Relaxed structures: Ga2Al3O8

Biaxial strain was applied to Ga2Al3O8 in the (010) plane. Positive strain is tensile. Indices refer to the conventional cell of the ordered crystal (C2/m). The atoms and the rest of the lattice relaxed, so that the only stress is the imposed one.

Ga2Al3O8 (C2/m), -2% biaxial strain in the (010) plane, relaxed in r2SCAN:
{"group": "C2/m", "cell": {"a": 9.534, "b": 5.787, "c": 4.798, "beta": 111.76}, "sites": [["Al", "2a", 0, 0, 0], ["Al", "4h", 0, 0.2599, 0.5], ["Ga", "4i", 0.1839, 0.5, 0.1475], ["O", "4i", 0.1097, 0, 0.7434], ["O", "4i", 0.1134, 0.5, 0.7345], ["O", "8j", 0.112, 0.2351, 0.257]]}

Ga2Al3O8 (C2/m), -2% biaxial strain in the (010) plane, relaxed in PBEsol:
{"group": "C2/m", "cell": {"a": 9.528, "b": 5.806, "c": 4.814, "beta": 111.8}, "sites": [["Al", "2a", 0, 0, 0], ["Al", "4h", 0, 0.2597, 0.5], ["Ga", "4i", 0.1829, 0.5, 0.1463], ["O", "4i", 0.1098, 0, 0.7431], ["O", "4i", 0.1139, 0.5, 0.7338], ["O", "8j", 0.1125, 0.2346, 0.2575]]}

Ga2Al3O8 (C2/m), -2% biaxial strain in the (010) plane, relaxed in HSE06:
{"group": "C2/m", "cell": {"a": 9.544, "b": 5.787, "c": 4.795, "beta": 111.83}, "sites": [["Al", "2a", 0, 0, 0], ["Al", "4h", 0, 0.26, 0.5], ["Ga", "4i", 0.1837, 0.5, 0.1478], ["O", "4i", 0.11, 0, 0.7438], ["O", "4i", 0.113, 0.5, 0.7346], ["O", "8j", 0.1115, 0.2352, 0.2569]]}

Ga2Al3O8 (C2/m), -1% biaxial strain in the (010) plane, relaxed in r2SCAN:
{"group": "C2/m", "cell": {"a": 9.631, "b": 5.748, "c": 4.847, "beta": 111.76}, "sites": [["Al", "2a", 0, 0, 0], ["Al", "4h", 0, 0.2596, 0.5], ["Ga", "4i", 0.1843, 0.5, 0.1458], ["O", "4i", 0.1101, 0, 0.7439], ["O", "4i", 0.1131, 0.5, 0.7351], ["O", "8j", 0.1108, 0.2357, 0.2566]]}

Ga2Al3O8 (C2/m), -1% biaxial strain in the (010) plane, relaxed in PBEsol:
{"group": "C2/m", "cell": {"a": 9.625, "b": 5.765, "c": 4.863, "beta": 111.8}, "sites": [["Al", "2a", 0, 0, 0], ["Al", "4h", 0, 0.2594, 0.5], ["Ga", "4i", 0.1833, 0.5, 0.1446], ["O", "4i", 0.1102, 0, 0.7437], ["O", "4i", 0.1135, 0.5, 0.7345], ["O", "8j", 0.1113, 0.2351, 0.2572]]}

Ga2Al3O8 (C2/m), -1% biaxial strain in the (010) plane, relaxed in HSE06:
{"group": "C2/m", "cell": {"a": 9.642, "b": 5.747, "c": 4.844, "beta": 111.83}, "sites": [["Al", "2a", 0, 0, 0], ["Al", "4h", 0, 0.2596, 0.5], ["Ga", "4i", 0.184, 0.5, 0.1462], ["O", "4i", 0.1103, 0, 0.7443], ["O", "4i", 0.1126, 0.5, 0.7352], ["O", "8j", 0.1104, 0.2358, 0.2566]]}

Ga2Al3O8 (C2/m), +1% biaxial strain in the (010) plane, relaxed in r2SCAN:
{"group": "C2/m", "cell": {"a": 9.825, "b": 5.676, "c": 4.945, "beta": 111.76}, "sites": [["Al", "2a", 0, 0, 0], ["Al", "4h", 0, 0.2589, 0.5], ["Ga", "4i", 0.1846, 0.5, 0.1426], ["O", "4i", 0.1109, 0, 0.7443], ["O", "4i", 0.1122, 0.5, 0.736], ["O", "8j", 0.1086, 0.2367, 0.2554]]}

Ga2Al3O8 (C2/m), +1% biaxial strain in the (010) plane, relaxed in PBEsol:
{"group": "C2/m", "cell": {"a": 9.82, "b": 5.692, "c": 4.961, "beta": 111.8}, "sites": [["Al", "2a", 0, 0, 0], ["Al", "4h", 0, 0.2587, 0.5], ["Ga", "4i", 0.1836, 0.5, 0.1415], ["O", "4i", 0.111, 0, 0.7443], ["O", "4i", 0.1126, 0.5, 0.7356], ["O", "8j", 0.109, 0.2362, 0.2561]]}

Ga2Al3O8 (C2/m), +1% biaxial strain in the (010) plane, relaxed in HSE06:
{"group": "C2/m", "cell": {"a": 9.837, "b": 5.675, "c": 4.942, "beta": 111.83}, "sites": [["Al", "2a", 0, 0, 0], ["Al", "4h", 0, 0.2589, 0.5], ["Ga", "4i", 0.1842, 0.5, 0.143], ["O", "4i", 0.1113, 0, 0.7448], ["O", "4i", 0.1117, 0.5, 0.7361], ["O", "8j", 0.1081, 0.2367, 0.2554]]}

Ga2Al3O8 (C2/m), +2% biaxial strain in the (010) plane, relaxed in r2SCAN:
{"group": "C2/m", "cell": {"a": 9.923, "b": 5.644, "c": 4.994, "beta": 111.76}, "sites": [["Al", "2a", 0, 0, 0], ["Al", "4h", 0, 0.2586, 0.5], ["Ga", "4i", 0.1846, 0.5, 0.1411], ["O", "4i", 0.1113, 0, 0.7442], ["O", "4i", 0.1117, 0.5, 0.7364], ["O", "8j", 0.1074, 0.2371, 0.2546]]}

Ga2Al3O8 (C2/m), +2% biaxial strain in the (010) plane, relaxed in PBEsol:
{"group": "C2/m", "cell": {"a": 9.917, "b": 5.659, "c": 5.011, "beta": 111.8}, "sites": [["Al", "2a", 0, 0, 0], ["Al", "4h", 0, 0.2584, 0.5], ["Ga", "4i", 0.1836, 0.5, 0.14], ["O", "4i", 0.1115, 0, 0.7443], ["O", "4i", 0.1121, 0.5, 0.736], ["O", "8j", 0.1078, 0.2366, 0.2553]]}

Ga2Al3O8 (C2/m), +2% biaxial strain in the (010) plane, relaxed in HSE06:
{"group": "C2/m", "cell": {"a": 9.934, "b": 5.642, "c": 4.991, "beta": 111.83}, "sites": [["Al", "2a", 0, 0, 0], ["Al", "4h", 0, 0.2586, 0.5], ["Ga", "4i", 0.1841, 0.5, 0.1413], ["O", "4i", 0.1112, 0.5, 0.7363], ["O", "4i", 0.1118, 0, 0.7446], ["O", "8j", 0.1069, 0.2371, 0.2544]]}

Ga2Al3O8 (C2/m), +2% biaxial strain in the (010) plane, other dimensions held, relaxed in r2SCAN:
{"group": "C2/m", "cell": {"a": 9.923, "b": 5.71, "c": 4.994, "beta": 111.76}, "sites": [["Al", "2a", 0, 0, 0], ["Al", "4h", 0, 0.259, 0.5], ["Ga", "4i", 0.1838, 0.5, 0.1411], ["O", "4i", 0.1111, 0.5, 0.736], ["O", "4i", 0.1114, 0, 0.7438], ["O", "8j", 0.1072, 0.2375, 0.2538]]}

Ga2Al3O8 (C2/m), +2% biaxial strain in the (010) plane, other dimensions held, relaxed in PBEsol:
{"group": "C2/m", "cell": {"a": 9.917, "b": 5.727, "c": 5.011, "beta": 111.8}, "sites": [["Al", "2a", 0, 0, 0], ["Al", "4h", 0, 0.2588, 0.5], ["Ga", "4i", 0.1829, 0.5, 0.14], ["O", "4i", 0.1115, 0.5, 0.7356], ["O", "4i", 0.1115, 0, 0.7438], ["O", "8j", 0.1076, 0.2371, 0.2544]]}

Ga2Al3O8 (C2/m), +2% biaxial strain in the (010) plane, other dimensions held, relaxed in HSE06:
{"group": "C2/m", "cell": {"a": 9.934, "b": 5.71, "c": 4.991, "beta": 111.83}, "sites": [["Al", "2a", 0, 0, 0], ["Al", "4h", 0, 0.259, 0.5], ["Ga", "4i", 0.1833, 0.5, 0.1412], ["O", "4i", 0.1106, 0.5, 0.736], ["O", "4i", 0.1118, 0, 0.7442], ["O", "8j", 0.1067, 0.2375, 0.2536]]}
